Orthorhombic U4CoPt3Sn2 from first principles

This crystal was derived from U2Co2Sn (P4/mbm) by replacing 75% of the Co by Pt in an ordered pattern.

Structure relaxed by PBEsol in our DFT code. Relaxed separately: the machine-learned potential SevenNet-0.

Computing times, on virtual CPUs of a shared AMD EPYC server
Method | k-points | One run
PBEsol (our DFT code) | 4×4×9 | 1.8 min on 6 CPUs
r2SCAN+SOC (VASP) | 4×4×9 | not given
SevenNet-0 | n/a | under 1 s on 1 CPU
One run is the wall time to compute the 10-atom cell from scratch, at fixed geometry with those k-points, plus any analysis of its bands, orbitals and charges, which differs between methods.

A machine-learned potential finds that this structure, once disturbed, distorts and gains at least 8 meV per atom. In compounds of U, Np and Pu the orbital moment opposes the spin and is usually the larger, so a spin moment doesn't compare with a measured moment. Several 5f metals to which DFT gives moments, such as δ-Pu and UAl2, really have no magnetic order. Spin-orbit coupling is strong in a 5f shell, and a method leaves it out unless its name or settings say otherwise. Spin-orbit coupling splits 5f bands by about 1 eV, so the gaps, masses and densities of states of a method without it are rough. PBEsol: Without a Hubbard U, the 5f levels lie too near the Fermi level, and PBEsol's volumes for magnetic 5f compounds are typically 4 to 5% below the measured ones. The density of states is a broadened average over interpolated bands, and can be 20% or more from the value at the Fermi level itself. Bulk U4CoPt3Sn2 was computed with parallel spins. At its relaxed geometry under PBEsol, the lower of two antiparallel starts ends within 15 meV per magnetic atom, so the true order is left open.

The crystal is orthorhombic, Amm2 (No. 38), with a = 3.549 Å, b = 10.704 Å, c = 10.654 Å. Its sites are Pt 2a (0, 0, 0.8742), 4d (0, 0.1315, 0.4940); Co 2a (0, 0, 0.1387); Sn 4d (0, 0.2502, 0.2510); U 4e (1/2, 0.1640, 0.0101), 2b (1/2, 0, 0.3084), 2b (1/2, 0, 0.6683).

At 0 K, SevenNet-0 finds almost no stiffness against one strain.

Method | Formation energy (eV/atom) | Spin moment per atom (μB) | Volume per atom (Å³) | Density of states within 0.4 eV of E_F (states/eV per atom)
PBEsol | −0.369 | 0.62 | 20.24 | 2.27
SevenNet-0 | −0.522 | n/a | 21.23 | n/a

It has no band gap in PBEsol, and the states at the Fermi level are mainly U f. The hybrid HSEsol in our DFT code has no result, as its electronic state failed the program's own checks. The hybrid HSE06 in our DFT code has no result, as its electronic state failed the program's own checks.